Relaxed structures: CsCrSe2

Films of CsCrSe2 with (11-20) faces were cut to different thicknesses. Each has the bulk's composition, and bare surfaces. Indices refer to the conventional cell of the ordered crystal (R-3m). The in-plane lattice was held at the bulk's, and all atoms relaxed.

The (11-20) surface of CsCrSe2 (R-3m), 3.9 Å film, spin-polarized, relaxed in r2SCAN:
8
Lattice="8.3523 0.0323 0 -1.8418 6.4907 0 0 0 14.925" pbc="T T F"
Cs -0.921 3.245 5.891
Se 2.311 1.278 6.471
Se 4.2 5.245 6.471
Cr 4.176 0.016 7.409
Cr 3.255 3.261 7.516
Se 5.12 2 8.454
Se 1.39 4.523 8.454
Cs 0 0 9.034

The (11-20) surface of CsCrSe2 (R-3m), 3.9 Å film, spin-polarized, relaxed in PBEsol:
8
Lattice="8.143 0.0001 0 -1.8204 6.4152 0 0 0 14.925" pbc="T T F"
Cs -0.91 3.208 5.952
Se 2.266 1.254 6.432
Se 4.057 5.161 6.432
Cr 4.071 0 7.417
Cr 3.161 3.208 7.508
Se 4.967 1.954 8.493
Se 1.356 4.462 8.493
Cs 0 0 8.973

The (11-20) surface of CsCrSe2 (R-3m), 5.8 Å film, spin-polarized, relaxed in r2SCAN:
12
Lattice="8.3523 0.0323 0 -1.8418 6.4907 0 0 0 16.8501" pbc="T T F"
Cs -0.921 3.245 5.757
Se 2.463 1.673 6.47
Se 4.047 4.85 6.47
Cr 4.176 0.016 6.947
Cs 0 0 8.425
Se 5.281 1.712 8.425
Cr 3.255 3.261 8.425
Se 1.229 4.811 8.425
Cr 4.176 0.016 9.903
Se 2.463 1.673 10.38
Se 4.047 4.85 10.38
Cs -0.921 3.245 11.093

The (11-20) surface of CsCrSe2 (R-3m), 5.8 Å film, spin-polarized, relaxed in PBEsol (doubtful):
12
Lattice="8.143 0.0001 0 -1.8204 6.4152 0 0 0 16.8501" pbc="T T F"
Cs -0.91 3.208 5.794
Se 2.48 1.556 6.505
Se 3.843 4.859 6.505
Cr 4.071 0 7.237
Cs 0 0 8.425
Se 5.223 1.754 8.425
Cr 3.161 3.208 8.425
Se 1.1 4.661 8.425
Cr 4.071 0 9.613
Se 2.48 1.556 10.345
Se 3.843 4.859 10.345
Cs -0.91 3.208 11.056

The (11-20) surface of CsCrSe2 (R-3m), 7.7 Å film, spin-polarized, relaxed in r2SCAN:
16
Lattice="8.3523 0.0323 0 -1.8418 6.4907 0 0 0 18.7751" pbc="T T F"
Cs -0.921 3.245 5.769
Se 2.488 1.662 6.405
Se 4.023 4.861 6.405
Cr 4.176 0.016 6.968
Cs 0 0 8.203
Cr 3.255 3.261 8.309
Se 5.189 1.585 8.494
Se 1.322 4.938 8.494
Se 2.243 1.693 10.281
Se 4.268 4.83 10.281
Cr 4.176 0.016 10.466
Cs -0.921 3.245 10.573
Cr 3.255 3.261 11.807
Se 4.943 1.615 12.37
Se 1.567 4.908 12.37
Cs 0 0 13.006

The (11-20) surface of CsCrSe2 (R-3m), 7.7 Å film, spin-polarized, relaxed in PBEsol:
16
Lattice="8.143 0.0001 0 -1.8204 6.4152 0 0 0 18.7751" pbc="T T F"
Cs -0.91 3.208 5.852
Se 2.442 1.652 6.453
Se 3.881 4.764 6.453
Cr 4.071 0 7.007
Cs 0 0 8.2
Cr 3.161 3.208 8.35
Se 5.062 1.549 8.516
Se 1.261 4.866 8.516
Se 2.171 1.658 10.259
Se 4.152 4.757 10.259
Cr 4.071 0 10.425
Cs -0.91 3.208 10.575
Cr 3.161 3.208 11.768
Se 4.791 1.556 12.322
Se 1.532 4.859 12.322
Cs 0 0 12.923

The (11-20) surface of CsCrSe2 (R-3m), 9.6 Å film, spin-polarized, relaxed in r2SCAN:
20
Lattice="8.3523 0.0323 0 -1.8418 6.4907 0 0 0 20.7002" pbc="T T F"
Cs -0.921 3.245 5.688
Se 2.462 1.66 6.413
Se 4.048 4.863 6.413
Cr 4.176 0.016 6.921
Cs 0 0 8.236
Cr 3.255 3.261 8.384
Se 5.175 1.562 8.473
Se 1.336 4.961 8.473
Cr 4.176 0.016 10.35
Se 2.308 1.802 10.35
Cs -0.921 3.245 10.35
Se 4.202 4.721 10.35
Se 5.175 1.562 12.227
Se 1.336 4.961 12.227
Cr 3.255 3.261 12.316
Cs 0 0 12.465
Cr 4.176 0.016 13.78
Se 2.462 1.66 14.287
Se 4.048 4.863 14.287
Cs -0.921 3.245 15.013

The (11-20) surface of CsCrSe2 (R-3m), 9.6 Å film, spin-polarized, relaxed in PBEsol:
20
Lattice="8.143 0.0001 0 -1.8204 6.4152 0 0 0 20.7002" pbc="T T F"
Cs -0.91 3.208 5.78
Se 2.414 1.656 6.472
Se 3.909 4.76 6.472
Cr 4.071 0 6.961
Cs 0 0 8.261
Cr 3.161 3.208 8.42
Se 5.037 1.526 8.504
Se 1.285 4.89 8.504
Cr 4.071 0 10.35
Se 2.241 1.771 10.35
Cs -0.91 3.208 10.35
Se 4.082 4.644 10.35
Se 5.037 1.526 12.196
Se 1.285 4.89 12.196
Cr 3.161 3.208 12.28
Cs 0 0 12.439
Cr 4.071 0 13.739
Se 2.414 1.656 14.228
Se 3.909 4.76 14.228
Cs -0.91 3.208 14.92
